Relaxed structures: Al6N4PSb

One point defect at a time was put into Al6N4PSb: N vacancy (site 3 of 4); Al vacancy (site 1 of 6); Al vacancy (site 2 of 6). The perfect cell has 24 atoms. Its lattice was held, and the atoms relaxed.

Al6N4PSb (Cm), relaxed in r2SCAN:
{"group": "Cm", "cell": {"a": 17.905, "b": 3.331, "c": 6.002, "beta": 109.05}, "sites": [["Al", "2a", 0.0155, 0.5, 0.5154], ["Al", "2a", 0.1446, 0.5, 0.236], ["Al", "2a", 0.1534, 0, 0.8758], ["Al", "2a", 0.3192, 0.5, 0.1114], ["Al", "2a", 0.3617, 0, 0.735], ["Al", "2a", 0.4999, 0.5, 0.0127], ["N", "2a", 0.0362, 0.5, 0.1934], ["N", "2a", 0.0411, 0, 0.7246], ["N", "2a", 0.1998, 0.5, 0.0198], ["N", "2a", 0.3863, 0.5, 0.8994], ["P", "2a", 0.3788, 0, 0.3712], ["Sb", "2a", 0.2128, 0, 0.5553]]}

Al6N4PSb (started in Cm), relaxed in PBEsol (doubtful: it relaxed to a cell whose proportions differ from the given one's by over 8%):
24
Lattice="0 6.5856 0 1.9571 -3.2928 -5.6966 -8.9656 -1.6464 -0.0558" pbc="T T T"
N -3.47 -3.293 -5.619
N -3.47 0 -5.619
Al 1.926 0 -5.616
Al 1.926 3.293 -5.616
Al -1.517 -3.293 -5.107
Al -1.517 0 -5.107
N -6.739 -3.293 -4.629
N -6.739 0 -4.629
Al -4.88 -3.293 -4.388
Al -4.88 0 -4.388
P -0.938 -1.646 -3.604
P -0.938 1.647 -3.604
Al -7.74 0 -2.81
Al -7.74 3.293 -2.81
Sb -4.255 -1.647 -2.555
Sb -4.255 1.646 -2.555
N -7.702 -1.646 -1.616
N -7.702 1.647 -1.616
Al -1.933 1.647 -1.529
Al -1.933 4.939 -1.529
Al -5.981 1.647 -0.763
Al -5.981 4.939 -0.763
N -1.837 0 -0.579
N -1.837 3.293 -0.579

A neutral N vacancy (site 3 of 4) in Al6N4PSb (Cm), 24-atom cell, relaxed in r2SCAN:
23
Lattice="0 6.6614 0 1.974 -3.3307 -5.6676 -8.9527 -1.6654 -0.0244" pbc="T T T"
Al -6.998 -1.666 -5.579
Al -6.874 1.674 -5.624
N -3.498 0.004 -5.48
Al -1.122 -3.368 -5.171
Al -1.535 0.001 -5.143
N -6.666 -0.003 -4.553
N -6.797 -3.322 -4.54
Al -4.899 -3.339 -4.439
Al -4.819 0.044 -4.191
P -1.01 -1.674 -3.687
P -0.919 1.628 -3.649
Al -7.719 -0.013 -2.793
Al -7.787 3.33 -2.836
Sb -4.312 -1.645 -2.33
Sb -4.306 1.704 -2.318
N -7.711 -1.697 -1.687
N -7.755 1.686 -1.654
Al -1.878 1.685 -1.561
Al -1.891 4.971 -1.574
N -1.626 -0.01 -0.688
Al -6.149 1.716 -0.597
N -1.795 3.337 -0.605
Al -6.134 4.951 -0.605

A neutral N vacancy (site 3 of 4) in Al6N4PSb (Cm), 24-atom cell, relaxed in PBEsol (doubtful: it relaxed to a cell whose proportions differ from the given one's by over 8%):
23
Lattice="0 6.5856 0 1.9571 -3.2928 -5.6966 -8.9656 -1.6464 -0.0558" pbc="T T T"
Al -6.948 1.653 -5.663
Al -7.033 -1.647 -5.627
N -3.502 0.007 -5.534
Al -1.309 -3.33 -5.32
Al -1.552 0.008 -5.19
N -6.819 -3.289 -4.571
N -6.693 0.002 -4.59
Al -4.918 -3.276 -4.482
Al -4.838 -0.005 -4.247
P -0.995 -1.681 -3.716
P -0.907 1.648 -3.676
Al -7.725 -0.003 -2.808
Al -7.795 3.295 -2.849
Sb -4.299 -1.664 -2.372
Sb -4.303 1.685 -2.388
N -7.728 -1.667 -1.679
N -7.775 1.671 -1.665
Al -1.873 1.662 -1.584
Al -1.874 4.914 -1.596
N -1.66 -0.012 -0.691
Al -6.138 1.677 -0.642
N -1.803 3.296 -0.601
Al -6.114 4.934 -0.63

A neutral Al vacancy (site 1 of 6) in Al6N4PSb (Cm), 24-atom cell, relaxed in r2SCAN:
23
Lattice="0 6.6614 0 1.974 -3.3307 -5.6676 -8.9527 -1.6654 -0.0244" pbc="T T T"
Al -6.974 -1.868 -5.69
Al 0.554 1.934 -5.565
Al -1.595 -0.005 -5.083
Al -1.743 -3.255 -5.038
N -6.782 -0.177 -4.73
N -6.723 -3.27 -4.539
Al -4.95 -0.032 -4.468
Al -4.929 -3.311 -4.369
P -0.972 1.699 -3.584
P -1.392 -1.624 -3.461
Al -7.63 -0.085 -2.883
Al -7.65 3.339 -2.888
Sb -3.743 -1.626 -2.657
Sb -4.193 1.636 -2.682
N -7.273 -1.696 -2.037
N -7.685 1.606 -1.705
Al -1.968 1.663 -1.368
Al -5.846 -1.669 -0.939
Al -5.967 1.645 -0.917
N -2.23 0.097 -0.48
N -1.866 3.347 -0.434
N -5.498 3.341 -0.058
N -5.554 -0.023 -0.024

A neutral Al vacancy (site 1 of 6) in Al6N4PSb (Cm), 24-atom cell, relaxed in PBEsol (doubtful: it relaxed to a cell whose proportions differ from the given one's by over 8%):
23
Lattice="0 6.5856 0 1.9571 -3.2928 -5.6966 -8.9656 -1.6464 -0.0558" pbc="T T T"
Al 0.548 1.926 -5.594
Al -1.785 -3.211 -5.09
Al -1.627 0.004 -5.142
N -6.803 -0.174 -4.781
N -6.76 -3.271 -4.602
Al -4.968 -0.072 -4.486
Al -4.958 -3.233 -4.389
P -0.982 1.691 -3.614
P -1.386 -1.597 -3.492
Al -7.642 -0.084 -2.941
Al -7.679 3.275 -2.942
Sb -4.196 1.626 -2.714
Sb -3.711 -1.598 -2.622
N -7.288 -1.69 -2.084
N -7.712 1.579 -1.754
Al -1.966 1.665 -1.399
Al -5.886 -1.654 -0.95
Al -5.989 1.627 -0.951
N -2.257 0.095 -0.52
N -1.861 3.329 -0.451
Al -8.952 1.431 -0.061
N -5.508 3.294 -0.065
N -5.575 -0.018 -0.036

A neutral Al vacancy (site 2 of 6) in Al6N4PSb (Cm), 24-atom cell, relaxed in r2SCAN:
23
Lattice="0 6.6614 0 1.974 -3.3307 -5.6676 -8.9527 -1.6654 -0.0244" pbc="T T T"
N -3.145 -3.412 -5.557
Al 1.759 3.347 -5.474
Al -5.202 -3.305 -5.418
Al -1.41 -3.322 -4.806
Al -1.619 0.042 -4.818
N -6.901 -3.331 -4.734
Al 1.156 -0.089 -4.707
N -6.886 -0.049 -4.569
P -0.775 -1.556 -3.351
P -0.694 1.743 -3.206
Sb -4.176 1.358 -3.081
Sb -4.354 -1.484 -3.04
Al -7.351 0.708 -2.814
Al -2.162 4.994 -1.459
Al -2.125 1.685 -1.361
N -7.178 1.472 -1.069
Al -5.308 1.547 -0.838
Al -5.561 4.96 -0.791
N -7.419 -1.724 -0.632
N -1.995 -0.028 -0.481
N -2.151 3.375 -0.42
N -5.209 3.258 -0.083
Al -7.257 3.133 -0.02

A neutral Al vacancy (site 2 of 6) in Al6N4PSb (Cm), 24-atom cell, relaxed in PBEsol:
23
Lattice="0 6.5856 0 1.9571 -3.2928 -5.6966 -8.9656 -1.6464 -0.0558" pbc="T T T"
Al -5.307 -0.217 -5.724
N -3.163 -3.385 -5.62
Al -5.231 -3.281 -5.476
Al 1.73 3.289 -5.514
Al -1.446 -3.253 -4.843
Al -1.685 0.065 -4.832
N -6.914 -3.331 -4.736
Al 1.119 -0.118 -4.684
N -6.915 -0.068 -4.613
P -0.718 -1.477 -3.332
Sb -4.15 1.325 -3.172
P -0.693 1.795 -3.194
Sb -4.361 -1.54 -3.104
Al -7.333 0.761 -2.884
Al -2.201 4.94 -1.481
Al -2.165 1.691 -1.368
N -7.182 1.448 -1.109
Al -5.299 1.519 -0.91
Al -5.577 4.891 -0.871
N -7.44 -1.72 -0.674
N -2.017 -0.013 -0.487
N -2.175 3.35 -0.391
N -5.227 3.207 -0.104
